Relaxed structures: AgSnAsTe3

In AgSnAsTe3, one Sn atom in 4 was replaced by Al, Ga or In. All runs used one cell of 24 atoms, in which the atoms and the lattice relaxed.

AgSnAsTe3 (P21/m), relaxed in PBEsol:
{"group": "P2_1/m", "cell": {"a": 8.295, "b": 4.193, "c": 9.508, "beta": 102.15}, "sites": [["Ag", "2e", 0.072, 0.25, 0.0882], ["As", "2e", 0.3257, 0.75, 0.372], ["Sn", "2e", 0.1945, 0.25, 0.7802], ["Te", "2e", 0.0988, 0.25, 0.3814], ["Te", "2e", 0.2829, 0.75, 0.0272], ["Te", "2e", 0.4322, 0.75, 0.6603]]}

AgSnAsTe3 (P21/m), relaxed in r2SCAN+rVV10:
{"group": "P2_1/m", "cell": {"a": 8.537, "b": 4.177, "c": 9.718, "beta": 102.37}, "sites": [["Ag", "2e", 0.0719, 0.25, 0.0891], ["As", "2e", 0.3172, 0.75, 0.3845], ["Sn", "2e", 0.2099, 0.25, 0.7789], ["Te", "2e", 0.0989, 0.25, 0.3783], ["Te", "2e", 0.2779, 0.75, 0.0167], ["Te", "2e", 0.4329, 0.75, 0.6608]]}

AgSnAsTe3 (P21/m), relaxed in HSE06:
{"group": "P2_1/m", "cell": {"a": 8.82, "b": 4.154, "c": 9.746, "beta": 100.5}, "sites": [["Ag", "2e", 0.0685, 0.25, 0.0951], ["As", "2e", 0.3189, 0.75, 0.3881], ["Sn", "2e", 0.2051, 0.25, 0.7729], ["Te", "2e", 0.1113, 0.25, 0.3851], ["Te", "2e", 0.2643, 0.75, 0.0066], ["Te", "2e", 0.429, 0.75, 0.6579]]}

Al substituting for Sn in AgSnAsTe3 (P21/m), 1 in 4, relaxed in r2SCAN:
24
Lattice="0 -8.3604 0 8.6193 -4.1802 -0.1461 -2.0039 4.1802 9.6831" pbc="T T T"
Te 2.349 -7.396 0.036
Te 2.349 -3.055 0.036
Ag 0.51 -5.225 0.786
Ag 0.42 -1.045 0.832
Sn 6.202 -7.266 2.066
Sn 6.202 -3.184 2.066
Te 4.175 -5.225 3.175
Te 4.146 -1.045 3.192
Te -0.032 -5.225 3.483
Te 0.031 -1.045 3.608
As 1.798 -7.286 3.739
As 1.798 -3.165 3.739
As 4.736 -5.225 5.773
As 4.706 -1.045 5.753
Te 6.484 -7.299 5.855
Te 6.484 -3.152 5.855
Te 2.25 -7.285 6.352
Te 2.25 -3.166 6.352
Sn 0.215 -1.045 7.454
Al 1.577 -5.225 8.203
Ag 6.166 -7.336 8.627
Ag 6.166 -3.114 8.627
Te 4.142 -5.225 9.379
Te 4.262 -1.045 9.458

Al substituting for Sn in AgSnAsTe3 (P21/m), 1 in 4, relaxed in PBEsol:
24
Lattice="0 -8.3801 0 8.2724 -4.19 -0.0729 -1.8472 4.19 9.3173" pbc="T T T"
Te 2.277 -7.374 0.214
Te 2.277 -3.101 0.214
Ag 0.442 -5.238 0.786
Ag 0.393 -1.048 0.811
Sn 6.146 -7.276 2.015
Sn 6.146 -3.199 2.015
Te 3.974 -5.238 3.081
Te 3.973 -1.048 3.118
As 1.908 -7.328 3.421
As 1.908 -3.147 3.421
Te -0.015 -5.238 3.477
Te 0.023 -1.048 3.549
Te 6.242 -7.313 5.625
Te 6.242 -3.162 5.625
As 4.466 -5.238 5.723
As 4.364 -1.048 5.772
Te 2.222 -7.333 6.122
Te 2.222 -3.142 6.122
Sn 0.119 -1.048 7.144
Al 1.497 -5.238 7.949
Ag 6.019 -7.356 8.363
Ag 6.019 -3.119 8.363
Te 4.106 -5.238 9.005
Te 4.132 -1.048 8.999

Ga substituting for Sn in AgSnAsTe3 (P21/m), 1 in 4, relaxed in r2SCAN:
24
Lattice="0 -8.2142 0 8.7606 -4.1071 -0.0692 -1.9483 4.1071 9.7437" pbc="T T T"
Te 2.309 -7.185 0.014
Te 2.309 -3.082 0.014
Ag 0.453 -5.134 0.903
Ag 0.444 -1.027 0.859
Sn 6.497 -7.187 2.15
Sn 6.497 -3.08 2.15
Te 4.4 -5.134 3.26
Te 4.376 -1.027 3.27
Te 0.18 -1.027 3.631
Te 0.18 -5.134 3.666
As 2.015 -7.181 3.788
As 2.015 -3.087 3.788
As 4.915 -5.134 5.865
As 4.695 -1.027 5.896
Te 6.692 -7.209 6.041
Te 6.692 -3.059 6.041
Te 2.444 -7.181 6.387
Te 2.444 -3.087 6.387
Sn 0.31 -1.027 7.462
Ga 0.313 -5.134 7.671
Ag 6.341 -7.168 8.802
Ag 6.341 -3.1 8.802
Te 4.432 -5.134 9.636
Te 4.455 -1.027 9.611

Ga substituting for Sn in AgSnAsTe3 (P21/m), 1 in 4, relaxed in PBEsol:
24
Lattice="0 -8.2672 0 8.3093 -4.1336 -0.1133 -1.9003 4.1336 9.3321" pbc="T T T"
Te 2.253 -7.25 0.207
Te 2.253 -3.084 0.207
Ag 0.422 -5.167 0.849
Ag 0.395 -1.033 0.837
Sn 6.259 -7.25 1.969
Sn 6.259 -3.084 1.969
Te 4.1 -5.167 3.079
Te 4.078 -1.033 3.095
As 1.987 -7.229 3.441
As 1.987 -3.105 3.441
Te 0.087 -5.167 3.578
Te 0.092 -1.033 3.57
Te 6.386 -7.259 5.696
As 4.527 -5.167 5.74
Te 6.386 -3.075 5.696
As 4.352 -1.033 5.788
Te 2.342 -7.216 6.117
Te 2.342 -3.118 6.117
Sn 0.175 -1.033 7.169
Ga 0.135 -5.167 7.305
Ag 5.96 -7.224 8.408
Ag 5.96 -3.11 8.408
Te 4.08 -5.167 8.979
Te 4.091 -1.033 8.962

In substituting for Sn in AgSnAsTe3 (P21/m), 1 in 4, relaxed in r2SCAN:
24
Lattice="0 -8.3009 0 8.6993 -4.1505 -0.1 -1.9688 4.1505 9.7422" pbc="T T T"
Te 2.293 -7.237 0.055
Te 2.293 -3.139 0.055
Ag 0.416 -5.188 0.893
Ag 0.425 -1.038 0.862
Sn 6.45 -7.266 2.085
Sn 6.45 -3.11 2.085
Te 4.343 -5.188 3.256
Te 4.33 -1.038 3.268
Te 0.17 -1.038 3.633
Te 0.171 -5.188 3.658
As 2.008 -7.264 3.755
As 2.008 -3.112 3.755
As 4.81 -5.188 5.857
As 4.701 -1.038 5.883
Te 6.639 -7.277 6.028
Te 6.639 -3.1 6.028
Te 2.444 -7.281 6.359
Te 2.444 -3.096 6.359
Sn 0.27 -1.038 7.538
In 0.302 -5.188 7.555
Ag 6.237 -7.247 8.786
Ag 6.237 -3.129 8.786
Te 4.322 -5.188 9.597
Te 4.363 -1.038 9.571

In substituting for Sn in AgSnAsTe3 (P21/m), 1 in 4, relaxed in PBEsol:
24
Lattice="0 -8.33 0 8.283 -4.165 -0.1248 -1.9067 4.165 9.3644" pbc="T T T"
Te 2.249 -7.27 0.244
Te 2.249 -3.142 0.244
Ag 0.384 -5.206 0.849
Ag 0.404 -1.041 0.832
Sn 6.239 -7.299 1.935
Sn 6.239 -3.114 1.935
Te 4.075 -5.206 3.102
Te 4.063 -1.041 3.099
As 1.981 -7.285 3.442
As 1.981 -3.127 3.442
Te 0.084 -5.206 3.58
Te 0.09 -1.041 3.566
Te 6.362 -7.283 5.717
Te 6.362 -3.129 5.717
As 4.463 -5.206 5.767
As 4.366 -1.041 5.78
Te 2.353 -7.307 6.123
Te 2.353 -3.106 6.123
Sn 0.16 -1.041 7.243
In 0.146 -5.206 7.27
Ag 5.913 -7.281 8.433
Ag 5.913 -3.131 8.433
Te 4.029 -5.206 9.008
Te 4.059 -1.041 8.991

In substituting for Sn in AgSnAsTe3 (P21/m), 1 in 4, relaxed in r2SCAN+rVV10:
24
Lattice="0 -8.304 0 8.4648 -4.152 -0.1756 -2.0023 4.152 9.5818" pbc="T T T"
Te 2.303 -7.261 0.132
Te 2.303 -3.119 0.132
Ag 0.42 -5.19 0.845
Ag 0.414 -1.038 0.848
Sn 6.242 -7.275 1.946
Sn 6.242 -3.105 1.946
Te 4.154 -5.19 3.153
Te 4.137 -1.038 3.166
As 1.924 -7.264 3.613
Te 0.068 -5.19 3.586
As 1.924 -3.116 3.613
Te 0.069 -1.038 3.598
Te 6.482 -7.285 5.847
As 4.619 -5.19 5.763
Te 6.482 -3.095 5.847
As 4.501 -1.038 5.798
Te 2.368 -7.271 6.229
Te 2.368 -3.109 6.229
In 0.208 -5.19 7.437
Sn 0.212 -1.038 7.449
Ag 5.979 -7.259 8.578
Ag 5.979 -3.121 8.578
Te 4.062 -5.19 9.282
Te 4.09 -1.038 9.261

In substituting for Sn in AgSnAsTe3 (P21/m), 1 in 4, relaxed in HSE06:
24
Lattice="0 -8.2676 0 8.6931 -4.1338 -0.0552 -1.9181 4.1338 9.6623" pbc="T T T"
Te 2.278 -7.212 0.074
Te 2.278 -3.123 0.074
Ag 0.409 -5.167 0.924
Ag 0.421 -1.033 0.894
Sn 6.473 -7.234 2.123
Sn 6.473 -3.1 2.123
Te 4.345 -5.167 3.271
Te 4.322 -1.033 3.289
As 2.031 -7.239 3.715
Te 0.202 -5.167 3.689
As 2.031 -3.095 3.715
Te 0.199 -1.033 3.668
Te 6.659 -7.244 5.949
As 4.849 -5.167 5.853
Te 6.659 -3.091 5.949
As 4.691 -1.033 5.889
Te 2.502 -7.258 6.296
Te 2.502 -3.076 6.296
In 0.312 -5.167 7.496
Sn 0.283 -1.033 7.49
Ag 6.286 -7.216 8.711
Ag 6.286 -3.118 8.711
Te 4.425 -1.033 9.526
Te 4.384 -5.167 9.559
